CdHgZn2Se2S2 (Pm)

This crystal was modelled from CdHgZn2S4 (Pm; itself made from ZnS by substitution) by replacing 50% of the S by Se in an ordered pattern.

Structure relaxed by PBEsol in our DFT code. Also run on that structure: the hybrid HSE06@PBE (GPAW). Relaxed separately: the machine-learned potential MACE-MPA-0+D3(BJ).

Computing times, on virtual CPUs of a shared Intel Xeon (Granite Rapids) server
Method | k-points | One run
PBEsol (our DFT code) | 4×6×4 | 2.1 min on 1 CPU
revTPSS (VASP) | 4×6×4 | not given
HSE06@PBE (GPAW) | 2×4×2 | not given
MACE-MPA-0+D3(BJ) | n/a | under 1 s on 1 CPU
One run is the wall time to compute the 8-atom cell from scratch, at fixed geometry with those k-points, plus any analysis of its bands, orbitals and charges, which differs between methods.

Spin-orbit coupling is left out of the properties listed below, though the crystal holds Hg. The formation energy's elemental references include the S8 molecule.

The crystal is monoclinic (Pm). Its primitive cell in POSCAR format:
CdHgZn2Se2S2
1.0
7.0741 0 0.0331
0 4.044 0
-2.3268 0 6.5854
S Se Zn Cd Hg
2 2 2 1 1
Direct
0.149 0 0.383
0.6035 0 0.8686
0.6132 0.5 0.372
0.1462 0.5 0.8815
0.5078 0.5 0.9969
0.4964 0 0.5059
0.0038 0.5 0.4912
0.9801 0 0.0009

Property | Method and value
Band gap (eV) | PBEsol gives 0.36, HSE06@PBE gives 1.35
Formation energy (eV/atom) | PBEsol gives −0.539, MACE-MPA-0+D3(BJ) gives −0.561
Volume per atom (Å³) | PBEsol gives 23.59, MACE-MPA-0+D3(BJ) gives 24.07
Bulk modulus (GPa) | PBEsol gives 61, MACE-MPA-0+D3(BJ) gives 59
Harmonic-mean electron mass (m_e) | PBEsol gives 0.058
Harmonic-mean hole mass (m_e) | PBEsol gives 0.14

In PBEsol the gap is direct; the valence edge is mainly Se p and S p.

At 0 K, PBEsol finds no imaginary vibration at the zone centre. Its PBEsol energy of mixing from CdHgZn2S4 and CdHgZn2Se4 in the Pm structure is +7 meV/atom.